Relaxed structures: LaSn3

In LaSn3, a fraction x of the Sn atoms was replaced by Pb. Every composition used one cell of 4 atoms with 3 of these sites, and the atoms and the lattice relaxed.

LaSn3 (Pm-3m), relaxed in PBE (VASP):
{"group": "Pm-3m", "cell": {"a": 4.815}, "sites": [["La", "1a", 0, 0, 0], ["Sn", "3c", 0, 0.5, 0.5]]}

LaPb3 (Pm-3m), relaxed in PBE (VASP):
{"group": "Pm-3m", "cell": {"a": 4.978}, "sites": [["La", "1a", 0, 0, 0], ["Pb", "3c", 0, 0.5, 0.5]]}
